Crystal record: HfInSeS (R3m)

HfInSeS was derived from ZrInSeS (R3m) by replacing Zr by Hf.

Our DFT code relaxed the cell in PBEsol, with our DFT code's soft PAW datasets, plane waves to 420 eV, Gaussian smearing of 0.1 eV. A copy was also relaxed with the hybrid HSE06 (our DFT code) and the machine-learned potential SevenNet-0.

Computing times, on virtual CPUs of a shared AMD EPYC server
Method | k-points | One run
PBEsol (our DFT code) | 12×12×12 | 77 s on 1 CPU
r2SCAN (our DFT code) | 12×12×12 | 1.8 min on 1 CPU
HSE06 (our DFT code) | 10×10×10 | 68 s on 12 CPUs
RPA@r2SCAN (VASP) | n/a | not given
SevenNet-0 | n/a | under 1 s on 1 CPU
One run is the wall time to compute the 4-atom cell from scratch, at fixed geometry with those k-points, plus any analysis of its bands, orbitals and charges, which differs between methods. The RPA's time for a cell covers about twenty starts of its program, on the primitive cell and several k-meshes, which count as one run.

A machine-learned potential finds that this structure, once disturbed, distorts and gains at least 14 meV per atom. PBEsol: This metal's shear constants change too much with the k-mesh or smearing to give. The formation energy's elemental references include the S8 molecule. The Fermi velocity is from interpolated bands, which at times puts it 10 to 20% too low. HSE06 tends to make a metal's bands too wide and its moments too large, so a GGA is often nearer to measurement. The density of states is a broadened average over interpolated bands, and can be 20% or more from the value at the Fermi level itself.

{"space_group": "R3m (No. 160, hexagonal axes)", "abc_angstrom": [3.558, 3.558, 24.984], "angles": [90, 90, 120], "sites": [["S", "3a", 0, 0, 0.2346], ["Se", "3a", 0, 0, 0.441], ["Hf", "3a", 0, 0, 0.8415], ["In", "3a", 0, 0, 0]]}

At 0 K, PBEsol finds no imaginary vibration at the zone centre, though local-orbital optB88-vdW in the program CP2K finds a vibration that is very soft or unstable. The RPA's numerical error is about 5 meV per atom in a crystal with a clear gap and 15 in one without, or at times three times that, so it doesn't resolve smaller differences. In RPA@r2SCAN (VASP), at the PBEsol geometry and so with some strain energy, this crystal's formation energy from the elements is −1.163 eV/atom.

Property | Method and value
Formation energy (eV/atom) | PBEsol gives −1.049, HSE06 gives −1.132, SevenNet-0 gives −1.083
Volume per atom (Å³) | PBEsol gives 22.83, HSE06 gives 24.85, SevenNet-0 gives 24.84
Density of states at E_F (states/eV per atom) | PBEsol gives 0.42, HSE06 gives 0.38
Mean Fermi velocity (10⁵ m/s) | PBEsol gives 5.1, HSE06 gives 5.7

It has no band gap in PBEsol, and the states at the Fermi level are mainly Hf d and In p. It has none in HSE06 either.